Relaxed structures: Hf2Ta3Pt

In Hf2Ta3Pt, every Ta atom was replaced by Ti, Nb or Mo. Each began in the structure of Hf2Ta3Pt, and the atoms and the lattice relaxed within its symmetry.

Hf2Ta3Pt (R-3m), relaxed in r2SCAN+SOC (our DFT code):
{"group": "R-3m", "cell": {"a": 5.431, "c": 13.434}, "sites": [["Hf", "6c", 0, 0, 0.3739], ["Pt", "3a", 0, 0, 0], ["Ta", "9d", 0, 0.5, 0.5]]}

Hf2Ta3Pt (R-3m), relaxed in MS-B86bl (VASP):
{"group": "R-3m", "cell": {"a": 5.393, "c": 13.464}, "sites": [["Hf", "6c", 0, 0, 0.3731], ["Pt", "3a", 0, 0, 0], ["Ta", "9d", 0, 0.5, 0.5]]}

Hf2Ta3Pt (R-3m), relaxed in HSEsol (our DFT code):
{"group": "R-3m", "cell": {"a": 5.4, "c": 13.356}, "sites": [["Hf", "6c", 0, 0, 0.3738], ["Pt", "3a", 0, 0, 0], ["Ta", "9d", 0, 0.5, 0.5]]}

Hf2Ta3Pt (R-3m), relaxed in rev-vdW-DF2 (CP2K):
{"group": "R-3m", "cell": {"a": 5.42, "c": 13.489}, "sites": [["Hf", "6c", 0, 0, 0.3734], ["Pt", "3a", 0, 0, 0], ["Ta", "9d", 0, 0.5, 0.5]]}

Hf2Ti3Pt (R-3m), relaxed in PBEsol (our DFT code):
{"group": "R-3m", "cell": {"a": 5.427, "c": 12.492}, "sites": [["Hf", "6c", 0, 0, 0.376], ["Pt", "3a", 0, 0, 0], ["Ti", "9d", 0, 0.5, 0.5]]}

Hf2Ti3Pt (R-3m), relaxed in r2SCAN+SOC (our DFT code):
{"group": "R-3m", "cell": {"a": 5.487, "c": 12.553}, "sites": [["Hf", "6c", 0, 0, 0.3764], ["Pt", "3a", 0, 0, 0], ["Ti", "9d", 0, 0.5, 0.5]]}

Hf2Ti3Pt (R-3m), relaxed in MS-B86bl (VASP):
{"group": "R-3m", "cell": {"a": 5.496, "c": 12.496}, "sites": [["Hf", "6c", 0, 0, 0.3765], ["Pt", "3a", 0, 0, 0], ["Ti", "9d", 0, 0.5, 0.5]]}

Hf2Ti3Pt (R-3m), relaxed in HSE06 (our DFT code):
{"group": "R-3m", "cell": {"a": 5.506, "c": 12.575}, "sites": [["Hf", "6c", 0, 0, 0.377], ["Pt", "3a", 0, 0, 0], ["Ti", "9d", 0, 0.5, 0.5]]}

Hf2Ti3Pt (R-3m), relaxed in HSEsol (our DFT code):
{"group": "R-3m", "cell": {"a": 5.461, "c": 12.451}, "sites": [["Hf", "6c", 0, 0, 0.3768], ["Pt", "3a", 0, 0, 0], ["Ti", "9d", 0, 0.5, 0.5]]}

Hf2Nb3Pt (R-3m), relaxed in PBEsol (our DFT code):
{"group": "R-3m", "cell": {"a": 5.307, "c": 13.716}, "sites": [["Hf", "6c", 0, 0, 0.372], ["Nb", "9d", 0, 0.5, 0.5], ["Pt", "3a", 0, 0, 0]]}

Hf2Nb3Pt (R-3m), relaxed in r2SCAN+SOC (our DFT code):
{"group": "R-3m", "cell": {"a": 5.349, "c": 13.798}, "sites": [["Hf", "6c", 0, 0, 0.3721], ["Nb", "9d", 0, 0.5, 0.5], ["Pt", "3a", 0, 0, 0]]}

Hf2Nb3Pt (R-3m), relaxed in MS-B86bl (VASP):
{"group": "R-3m", "cell": {"a": 5.338, "c": 13.725}, "sites": [["Hf", "6c", 0, 0, 0.372], ["Nb", "9d", 0, 0.5, 0.5], ["Pt", "3a", 0, 0, 0]]}

Hf2Nb3Pt (R-3m), relaxed in HSE06 (our DFT code):
{"group": "R-3m", "cell": {"a": 5.34, "c": 13.802}, "sites": [["Hf", "6c", 0, 0, 0.3721], ["Nb", "9d", 0, 0.5, 0.5], ["Pt", "3a", 0, 0, 0]]}

Hf2Nb3Pt (R-3m), relaxed in HSEsol (our DFT code):
{"group": "R-3m", "cell": {"a": 5.294, "c": 13.73}, "sites": [["Hf", "6c", 0, 0, 0.3719], ["Nb", "9d", 0, 0.5, 0.5], ["Pt", "3a", 0, 0, 0]]}

Hf2Mo3Pt (R-3m), relaxed in PBEsol (our DFT code):
{"group": "R-3m", "cell": {"a": 5.131, "c": 13.639}, "sites": [["Hf", "6c", 0, 0, 0.3759], ["Mo", "9d", 0, 0.5, 0.5], ["Pt", "3a", 0, 0, 0]]}

Hf2Mo3Pt (R-3m), relaxed in r2SCAN+SOC (our DFT code):
{"group": "R-3m", "cell": {"a": 5.163, "c": 13.717}, "sites": [["Hf", "6c", 0, 0, 0.3759], ["Mo", "9d", 0, 0.5, 0.5], ["Pt", "3a", 0, 0, 0]]}

Hf2Mo3Pt (R-3m), relaxed in MS-B86bl (VASP):
{"group": "R-3m", "cell": {"a": 5.155, "c": 13.666}, "sites": [["Hf", "6c", 0, 0, 0.3758], ["Mo", "9d", 0, 0.5, 0.5], ["Pt", "3a", 0, 0, 0]]}

Hf2Mo3Pt (R-3m), relaxed in HSE06 (our DFT code):
{"group": "R-3m", "cell": {"a": 5.152, "c": 13.701}, "sites": [["Hf", "6c", 0, 0, 0.3762], ["Mo", "9d", 0, 0.5, 0.5], ["Pt", "3a", 0, 0, 0]]}

Hf2Mo3Pt (R-3m), relaxed in HSEsol (our DFT code):
{"group": "R-3m", "cell": {"a": 5.115, "c": 13.615}, "sites": [["Hf", "6c", 0, 0, 0.376], ["Mo", "9d", 0, 0.5, 0.5], ["Pt", "3a", 0, 0, 0]]}

Hf2Mo3Pt (R-3m), relaxed in rev-vdW-DF2 (CP2K):
{"group": "R-3m", "cell": {"a": 5.16, "c": 13.743}, "sites": [["Hf", "6c", 0, 0, 0.3764], ["Mo", "9d", 0, 0.5, 0.5], ["Pt", "3a", 0, 0, 0]]}

Hf2Mo3Pt (R-3m), held on the lattice of Hf2Ta3Pt, relaxed in r2SCAN (our DFT code):
{"group": "R-3m", "cell": {"a": 5.429, "c": 13.468}, "sites": [["Hf", "6c", 0, 0, 0.375], ["Mo", "9d", 0, 0.5, 0.5], ["Pt", "3a", 0, 0, 0]]}

Hf2Mo3Pt (R-3m), held on the lattice of Hf2Ta3Pt, relaxed in PBEsol (our DFT code):
{"group": "R-3m", "cell": {"a": 5.383, "c": 13.432}, "sites": [["Hf", "6c", 0, 0, 0.375], ["Mo", "9d", 0, 0.5, 0.5], ["Pt", "3a", 0, 0, 0]]}

Hf2Mo3Pt (R-3m), held on the lattice of Hf2Ta3Pt, relaxed in r2SCAN+SOC (our DFT code):
{"group": "R-3m", "cell": {"a": 5.431, "c": 13.434}, "sites": [["Hf", "6c", 0, 0, 0.375], ["Mo", "9d", 0, 0.5, 0.5], ["Pt", "3a", 0, 0, 0]]}

Hf2Mo3Pt (R-3m), held on the lattice of Hf2Ta3Pt, relaxed in MS-B86bl (VASP):
{"group": "R-3m", "cell": {"a": 5.393, "c": 13.465}, "sites": [["Hf", "6c", 0, 0, 0.3748], ["Mo", "9d", 0, 0.5, 0.5], ["Pt", "3a", 0, 0, 0]]}

Hf2Mo3Pt (R-3m), held on the lattice of Hf2Ta3Pt, relaxed in HSE06 (our DFT code):
{"group": "R-3m", "cell": {"a": 5.45, "c": 13.413}, "sites": [["Hf", "6c", 0, 0, 0.3751], ["Mo", "9d", 0, 0.5, 0.5], ["Pt", "3a", 0, 0, 0]]}

Hf2Mo3Pt (R-3m), held on the lattice of Hf2Ta3Pt, relaxed in HSEsol (our DFT code):
{"group": "R-3m", "cell": {"a": 5.4, "c": 13.359}, "sites": [["Hf", "6c", 0, 0, 0.3749], ["Mo", "9d", 0, 0.5, 0.5], ["Pt", "3a", 0, 0, 0]]}
